Cu2InScO4 (P-3m1)

This crystal was built from Cu2InAlO4 (P-3m1; itself made from CuInO2 by substitution) by replacing Al by Sc.

VASP relaxed the cell in PBE, with PBE PAW potentials (O, Sc_sv, Cu, In_d), a 520 eV cutoff, Gaussian smearing of 0.02 eV. That geometry also served for the hybrid HSEsol (our DFT code). A copy was also relaxed with PBE+U+D3(BJ) (our DFT code; an effective U of 7 eV on Cu d (orthogonalised atomic orbitals)).

Computing times, on virtual CPUs of a shared Intel Xeon (Granite Rapids) server
Method | k-points | One run
PBE (VASP) | 10×10×2 | not given
PBE+U+D3(BJ) (our DFT code) | 10×10×2 | 15 s on 1 CPU
r2SCAN (our DFT code) | 10×10×2 | 24 s on 1 CPU
HSEsol (our DFT code) | 6×6×1 | 1.7 min on 1 CPU
One run is the wall time to compute the 8-atom cell from scratch, at fixed geometry with those k-points, plus any analysis of its bands, orbitals and charges, which differs between methods.

The crystal is trigonal (P-3m1). Its primitive cell in JSON:
{"lattice_angstrom": [[3.3019, 0.0, 0.0], [-1.651, 2.8596, 0.0], [0.0, 0.0, 11.5846]], "species": ["O", "O", "O", "O", "Sc", "Cu", "Cu", "In"], "fractional": [[0.3333, 0.6667, 0.0948], [0.6667, 0.3333, 0.5862], [0.3333, 0.6667, 0.4138], [0.6667, 0.3333, 0.9052], [0.0, 0.0, 0.5], [0.6667, 0.3333, 0.7449], [0.3333, 0.6667, 0.2551], [0.0, 0.0, 0.0]]}

At 0 K, PBE finds no imaginary vibration at the zone centre.

Property | Method and value
Band gap (eV) | PBE gives 0.63, HSEsol gives 1.85, PBE+U+D3(BJ) gives 1.59
Formation energy (eV/atom) | PBE gives −1.759
Volume per atom (Å³) | PBE gives 13.67, PBE+U+D3(BJ) gives 13.41
Bulk modulus (GPa) | PBE gives 128, PBE+U+D3(BJ) gives 129

In PBE the gap is indirect; the valence edge is mainly Cu d; the conduction edge is mainly In s, Cu d and O s.